Relaxed structures: B4C

One point defect at a time was put into B4C: B vacancy (next to 5 B and 1 C); B vacancy (next to 6 B); C vacancy (2-fold site). The perfect cell has 30 atoms. Its lattice was held, and the atoms relaxed.

B4C (R-3m), relaxed in PBEsol (VASP):
{"group": "R-3m", "cell": {"a": 5.619, "c": 12.066}, "sites": [["B", "18h", 0.0021, 0.5011, 0.3072], ["B", "18h", 0.1079, 0.2158, 0.8861], ["C", "3b", 0, 0, 0.5], ["C", "6c", 0, 0, 0.3896]]}

A neutral B vacancy (next to 5 B and 1 C) in B4C (R-3m), 30-atom cell, spin-polarized, relaxed in PBEsol (VASP):
29
Lattice="-5.6194 0 0 2.8097 -4.8666 0 2.8097 -1.6222 8.0442" pbc="T T T"
B -2.873 -3.232 0.327
B -4.236 -0.872 0.327
B -1.441 -0.832 0.331
C -2.834 -1.636 0.69
B -1.939 -4.364 1.353
B 1.895 -4.356 1.386
B -0.016 -1.048 1.386
C -2.824 -1.63 2.023
B -0.876 -3.75 2.595
B 0.925 -3.755 2.654
B 0.02 -2.188 2.654
C -2.794 -1.613 3.353
B 0.015 -4.868 3.694
B -1.399 -2.42 3.694
B 1.427 -2.421 3.709
B -1.423 -4.066 4.294
B 1.438 -4.069 4.329
B 0.005 -1.587 4.329
C 2.835 -4.852 4.667
B 0.027 -4.281 5.401
B -0.884 -2.702 5.401
B 0.933 -2.706 5.384
C 2.802 -4.871 6.029
B -0.073 -5.413 6.697
B -1.914 -2.224 6.697
B 1.916 -2.138 6.691
C 2.956 -4.782 7.3
B 4.152 -5.692 7.769
B 2.766 -3.291 7.769

A neutral B vacancy (next to 6 B) in B4C (R-3m), 30-atom cell, relaxed in PBEsol (VASP):
29
Lattice="-5.6194 0 0 2.8097 -4.8666 0 2.8097 -1.6222 8.0442" pbc="T T T"
B -2.793 -3.193 0.319
B -4.162 -0.823 0.319
B -1.398 -0.807 0.305
C -2.771 -1.6 0.705
B -2.005 -4.402 1.261
B 1.888 -4.33 1.381
B 0.004 -1.067 1.381
C -2.764 -1.596 2.052
B 0.903 -3.766 2.662
B 0 -2.201 2.662
C -2.856 -1.649 3.375
B -0.041 -4.895 3.727
B -1.45 -2.454 3.727
B 1.385 -2.445 3.709
B 1.387 -4.079 4.305
B -0.03 -1.625 4.305
B -1.455 -4.084 4.408
C 2.756 -4.898 4.649
B -0.005 -4.291 5.414
B -0.909 -2.726 5.414
B 0.891 -2.73 5.402
C 2.891 -4.82 5.967
B 0.025 -5.433 6.682
B -1.883 -2.128 6.682
B 1.927 -2.132 6.677
C 2.845 -4.846 7.336
B 1.474 -5.638 7.732
B 4.217 -5.647 7.727
B 2.838 -3.257 7.727

A neutral C vacancy (2-fold site) in B4C (R-3m), 30-atom cell, relaxed in PBEsol (VASP):
{"group": "R-3m", "cell": {"a": 5.619, "c": 24.133}, "sites": [["B", "18h", 0.0019, 0.501, 0.0962], ["B", "18h", 0.0132, 0.5066, 0.5966], ["B", "18h", 0.1098, 0.2195, 0.3066], ["B", "18h", 0.1099, 0.2198, 0.8063], ["C", "3b", 0, 0, 0.5], ["C", "6c", 0, 0, 0.0655], ["C", "6c", 0, 0, 0.4448]]}
